Computed properties of CaSO3 (P21/c)

This crystal was derived from SrTeO3 (P21/c) by replacing Sr by Ca, then replacing Te by S.

Method
VASP relaxed the cell in PBEsol, with PBE PAW potentials (O, S, Ca_sv), a 520 eV cutoff, Gaussian smearing of 0.1 eV. That geometry also served for G0W0@PBEsol (VASP) and r2SCAN (VASP). A copy was also relaxed with the machine-learned potential MACE-MPA-0.

Computing times, on virtual CPUs of a shared AMD EPYC server
Method | k-points | One run
PBEsol (VASP) | 6×4×4 | 3 min on 8 CPUs
r2SCAN (VASP) | 6×4×4 | 5.5 min on 8 CPUs
HSE06 (VASP) | 3×3×3 | 39 min on 16 CPUs
G0W0@PBEsol (VASP) | 3×2×2 | 34 min on 16 CPUs
G0W0+BSE (VASP) | 4×3×3 | 21 min on 16 CPUs
MACE-MPA-0 | n/a | under 1 s on 1 CPU
One run is the wall time to compute the 20-atom cell from scratch, at fixed geometry with those k-points, plus any analysis of its bands, orbitals and charges, which differs between methods. The time of a method with +BSE in its name includes its semilocal bands and screening, but not the run whose gap it borrows.

The G0W0@PBEsol gap is rough, as its basis and k-mesh aren't fully converged. The formation energy's elemental references include the S8 molecule.

Structure
{"space_group": "P21/c (No. 14)", "abc_angstrom": [6.191, 6.65, 7.91], "angles": [90, 127.28, 90], "sites": [["O", "4e", 0.9033, 0.3138, 0.014], ["O", "4e", 0.2152, 0.4876, 0.4383], ["O", "4e", 0.6127, 0.4068, 0.2024], ["Ca", "4e", 0.1648, 0.1404, 0.3784], ["S", "4e", 0.3415, 0.8355, 0.0936]]}

Ca has 7 O at 2.34 to 2.57 Å; S has 3 O at 1.53 to 1.56 Å.

Properties
Band gap (eV): PBEsol gives 4.79, G0W0@PBEsol gives 7.38, r2SCAN gives 5.39
Formation energy (eV/atom): PBEsol gives −2.273
Volume per atom (Å³): PBEsol gives 12.96, MACE-MPA-0 gives 14.05
Bulk modulus (GPa): MACE-MPA-0 gives 64

In PBEsol the gap is indirect; the valence edge is mainly O p. Excitons were added by the Bethe-Salpeter equation (G0W0+BSE, in VASP), on PBEsol bands moved rigidly to the gap of G0W0@PBEsol. In tests, such excitons' binding energies lay up to 35% above those of published calculations. The ions are held still. In a polar crystal their screening weakens the real binding, at times severalfold if it is well under 1 eV. The equation's k-mesh and limited bands can put its refractive index 5% off, or 10% near the absorption edge. Too narrow a borrowed gap puts the excitons too low by as much, and an index too high. In G0W0+BSE, the lowest direct exciton's binding energy is 1.37 eV, the lowest bright exciton's energy is 6.08 eV and the mean refractive index at 589 nm is 1.82. The binding energy counts from the smallest direct gap, and that exciton is bright.

Stability
At 0 K, MACE-MPA-0 finds no imaginary vibration in a supercell of 80 atoms.